Relaxed structures: TiZrSn2Sb2

In TiZrSn2Sb2, every Sb atom was replaced by P, As or Bi. Each began in the structure of TiZrSn2Sb2, and the atoms and the lattice relaxed within its symmetry.

TiZrSn2Sb2 (P4mm), relaxed in r2SCAN (our DFT code):
{"group": "P4mm", "cell": {"a": 3.991, "c": 8.648}, "sites": [["Sb", "1a", 0, 0, 0.3417], ["Sb", "1b", 0.5, 0.5, 0.1081], ["Sn", "2c", 0, 0.5, 0.7404], ["Ti", "1a", 0, 0, 0.9987], ["Zr", "1b", 0.5, 0.5, 0.4654]]}

TiZrSn2Sb2 (P4mm), relaxed in PBEsol (our DFT code):
{"group": "P4mm", "cell": {"a": 3.957, "c": 8.535}, "sites": [["Sb", "1a", 0, 0, 0.3412], ["Sb", "1b", 0.5, 0.5, 0.1087], ["Sn", "2c", 0, 0.5, 0.7403], ["Ti", "1a", 0, 0, 0.998], ["Zr", "1b", 0.5, 0.5, 0.4663]]}

TiZrSn2Sb2 (P4mm), relaxed in r2SCAN+D3(BJ)-ATM (our DFT code):
{"group": "P4mm", "cell": {"a": 3.973, "c": 8.609}, "sites": [["Sb", "1a", 0, 0, 0.3414], ["Sb", "1b", 0.5, 0.5, 0.1082], ["Sn", "2c", 0, 0.5, 0.7405], ["Ti", "1a", 0, 0, 0.9986], ["Zr", "1b", 0.5, 0.5, 0.4657]]}

TiZrSn2Sb2 (P4mm), relaxed in HSE06 (our DFT code):
{"group": "P4mm", "cell": {"a": 3.964, "c": 8.615}, "sites": [["Sb", "1a", 0, 0, 0.3402], ["Sb", "1b", 0.5, 0.5, 0.1087], ["Sn", "2c", 0, 0.5, 0.7408], ["Ti", "1a", 0, 0, 0.9986], ["Zr", "1b", 0.5, 0.5, 0.4657]]}

TiZrSn2Sb2 (P4mm), relaxed in LDA (CP2K):
{"group": "P4mm", "cell": {"a": 3.92, "c": 8.491}, "sites": [["Sb", "1a", 0, 0, 0.3417], ["Sb", "1b", 0.5, 0.5, 0.1082], ["Sn", "2c", 0, 0.5, 0.7403], ["Ti", "1a", 0, 0, 0.9974], ["Zr", "1b", 0.5, 0.5, 0.467]]}

TiZrSn2P2 (P4mm), unstable to distortion according to a learned potential, relaxed in PBEsol (our DFT code):
{"group": "P4mm", "cell": {"a": 3.812, "c": 7.973}, "sites": [["P", "1a", 0, 0, 0.3511], ["P", "1b", 0.5, 0.5, 0.0985], ["Sn", "2c", 0, 0.5, 0.741], ["Ti", "1a", 0, 0, 0.0347], ["Zr", "1b", 0.5, 0.5, 0.4286]]}

TiZrSn2P2 (P4mm), unstable to distortion according to a learned potential, relaxed in r2SCAN+D3(BJ)-ATM (our DFT code):
{"group": "P4mm", "cell": {"a": 3.824, "c": 8.082}, "sites": [["P", "1a", 0, 0, 0.349], ["P", "1b", 0.5, 0.5, 0.1006], ["Sn", "2c", 0, 0.5, 0.7409], ["Ti", "1a", 0, 0, 0.0364], ["Zr", "1b", 0.5, 0.5, 0.4271]]}

TiZrSn2P2 (P4mm), unstable to distortion according to a learned potential, relaxed in HSE06 (our DFT code):
{"group": "P4mm", "cell": {"a": 3.816, "c": 8.121}, "sites": [["P", "1a", 0, 0, 0.3458], ["P", "1b", 0.5, 0.5, 0.1033], ["Sn", "2c", 0, 0.5, 0.7403], ["Ti", "1a", 0, 0, 0.0383], ["Zr", "1b", 0.5, 0.5, 0.4267]]}

TiZrSn2As2 (P4mm), relaxed in PBEsol (our DFT code):
{"group": "P4mm", "cell": {"a": 3.854, "c": 8.177}, "sites": [["As", "1a", 0, 0, 0.3454], ["As", "1b", 0.5, 0.5, 0.1049], ["Sn", "2c", 0, 0.5, 0.7408], ["Ti", "1a", 0, 0, 0.0185], ["Zr", "1b", 0.5, 0.5, 0.4444]]}

TiZrSn2As2 (P4mm), relaxed in r2SCAN+D3(BJ)-ATM (our DFT code):
{"group": "P4mm", "cell": {"a": 3.869, "c": 8.246}, "sites": [["As", "1a", 0, 0, 0.3455], ["As", "1b", 0.5, 0.5, 0.1047], ["Sn", "2c", 0, 0.5, 0.7409], ["Ti", "1a", 0, 0, 0.0206], ["Zr", "1b", 0.5, 0.5, 0.4423]]}

TiZrSn2As2 (P4mm), relaxed in HSE06 (our DFT code):
{"group": "P4mm", "cell": {"a": 3.858, "c": 8.274}, "sites": [["As", "1a", 0, 0, 0.3447], ["As", "1b", 0.5, 0.5, 0.1052], ["Sn", "2c", 0, 0.5, 0.7406], ["Ti", "1a", 0, 0, 0.0205], ["Zr", "1b", 0.5, 0.5, 0.4432]]}

TiZrSn2Bi2 (P4mm), relaxed in PBEsol (our DFT code):
{"group": "P4mm", "cell": {"a": 4.029, "c": 8.647}, "sites": [["Bi", "1a", 0, 0, 0.3446], ["Bi", "1b", 0.5, 0.5, 0.1058], ["Sn", "2c", 0, 0.5, 0.7401], ["Ti", "1a", 0, 0, 0.99], ["Zr", "1b", 0.5, 0.5, 0.4743]]}

TiZrSn2Bi2 (P4mm), relaxed in r2SCAN+D3(BJ)-ATM (our DFT code):
{"group": "P4mm", "cell": {"a": 4.043, "c": 8.718}, "sites": [["Bi", "1a", 0, 0, 0.3448], ["Bi", "1b", 0.5, 0.5, 0.1053], ["Sn", "2c", 0, 0.5, 0.7403], ["Ti", "1a", 0, 0, 0.9903], ["Zr", "1b", 0.5, 0.5, 0.4737]]}

TiZrSn2Bi2 (P4mm), relaxed in HSE06 (our DFT code):
{"group": "P4mm", "cell": {"a": 4.036, "c": 8.72}, "sites": [["Bi", "1a", 0, 0, 0.3451], ["Bi", "1b", 0.5, 0.5, 0.1043], ["Sn", "2c", 0, 0.5, 0.7408], ["Ti", "1a", 0, 0, 0.9903], ["Zr", "1b", 0.5, 0.5, 0.4735]]}

TiZrSn2Bi2 (P4mm), relaxed in LDA (CP2K):
{"group": "P4mm", "cell": {"a": 3.988, "c": 8.598}, "sites": [["Bi", "1a", 0, 0, 0.3453], ["Bi", "1b", 0.5, 0.5, 0.1051], ["Sn", "2c", 0, 0.5, 0.74], ["Ti", "1a", 0, 0, 0.99], ["Zr", "1b", 0.5, 0.5, 0.4743]]}

TiZrSn2As2 (P4mm), held on the lattice of TiZrSn2Sb2, relaxed in r2SCAN (our DFT code):
{"group": "P4mm", "cell": {"a": 3.991, "c": 8.648}, "sites": [["As", "1a", 0, 0, 0.3437], ["As", "1b", 0.5, 0.5, 0.1084], ["Sn", "2c", 0, 0.5, 0.7402], ["Ti", "1a", 0, 0, 0.0249], ["Zr", "1b", 0.5, 0.5, 0.4374]]}

TiZrSn2As2 (P4mm), held on the lattice of TiZrSn2Sb2, relaxed in PBEsol (our DFT code):
{"group": "P4mm", "cell": {"a": 3.956, "c": 8.535}, "sites": [["As", "1a", 0, 0, 0.3436], ["As", "1b", 0.5, 0.5, 0.1081], ["Sn", "2c", 0, 0.5, 0.7404], ["Ti", "1a", 0, 0, 0.0206], ["Zr", "1b", 0.5, 0.5, 0.4416]]}

TiZrSn2As2 (P4mm), held on the lattice of TiZrSn2Sb2, relaxed in r2SCAN+D3(BJ)-ATM (our DFT code):
{"group": "P4mm", "cell": {"a": 3.973, "c": 8.609}, "sites": [["As", "1a", 0, 0, 0.3437], ["As", "1b", 0.5, 0.5, 0.1081], ["Sn", "2c", 0, 0.5, 0.7403], ["Ti", "1a", 0, 0, 0.0241], ["Zr", "1b", 0.5, 0.5, 0.4383]]}

TiZrSn2As2 (P4mm), held on the lattice of TiZrSn2Sb2, relaxed in HSE06 (our DFT code):
{"group": "P4mm", "cell": {"a": 3.963, "c": 8.611}, "sites": [["As", "1a", 0, 0, 0.3418], ["As", "1b", 0.5, 0.5, 0.1089], ["Sn", "2c", 0, 0.5, 0.7402], ["Ti", "1a", 0, 0, 0.0259], ["Zr", "1b", 0.5, 0.5, 0.4379]]}
